Orthorhombic SbAs3Se6 from first principles

This crystal was modelled from Sb2Se3 (Pnma) by replacing 75% of the Sb by As in an ordered pattern.

How was it computed?
The geometry is from HSE06+D3 (VASP, 370 eV cutoff) under symmetry constraints. Values from r2SCAN+D3(BJ) (VASP) and the machine-learned potential PET-OMat-S+D3(BJ) follow a separate relaxation.

Computing times, on virtual CPUs of a shared Intel Xeon server
Method | k-points | One run
HSE06+D3 (VASP) | 1×3×1 | 8 min on 1 CPU
r2SCAN+D3(BJ) (VASP) | 2×5×2 | 4.3 min on 2 CPUs
r2SCAN+rVV10 (VASP) | 2×5×2 | 11 min on 1 CPU
DD-RSH-CAM (VASP) | 1×3×1 | 3.5 min on 2 CPUs
PET-OMat-S+D3(BJ) | n/a | under 1 s on 1 CPU
One run is the wall time to compute the 20-atom cell from scratch, at fixed geometry with those k-points, plus any analysis of its bands, orbitals and charges, which differs between methods. One run of DD-RSH-CAM (VASP) leaves out the run for its permittivity. Semilocal runs correct the energies, forces and stresses of HSE06+D3 (VASP) for a coarse k-mesh, and a single run's time leaves them out.

Spin-orbit coupling is left out of the properties listed below, though the crystal holds Sb. HSE06+D3 (VASP): In tests on layered crystals, this functional mostly had a layer's own lattice within 1%, but put the layers 2 to 3% too far apart. The HSE06+D3 k-mesh is coarse, which can put its gap about 0.1 eV off.

Where are the atoms?
Orthorhombic, Pmc21 (No. 26), with a = 3.753 Å, b = 11.125 Å, c = 12.225 Å
Se 2a (0, 0.3770, 0.0512), 2b (1/2, 0.1108, 0.9543), 2a (0, 0.0670, 0.2042), 2b (1/2, 0.5502, 0.2902), 2a (0, 0.2958, 0.3760), 2b (1/2, 0.1979, 0.6344)
As 2a (0, 0.0781, 0.5569), 2b (1/2, 0.4190, 0.4476), 2b (1/2, 0.2123, 0.1260)
Sb 2a (0, 0.7176, 0.3593)

What does the calculation predict?
Property | Method and value
Band gap (eV) | HSE06+D3 gives 1.00, r2SCAN+D3(BJ) gives 0.61
Formation energy (eV/atom) | r2SCAN+D3(BJ) gives −0.139, PET-OMat-S+D3(BJ) gives −0.133
Volume per atom (Å³) | HSE06+D3 gives 25.52, r2SCAN+D3(BJ) gives 25.49, PET-OMat-S+D3(BJ) gives 24.49
Bulk modulus (GPa) | PET-OMat-S+D3(BJ) gives 27

In HSE06+D3 the gap is nearly direct.

What is known of its stability?
At 0 K, PET-OMat-S+D3(BJ) finds no imaginary vibration in a supercell of 80 atoms. Its HSE06+D3 energy of mixing from Sb2Se3 and As2Se3 in the Pnma structure is +9 meV/atom.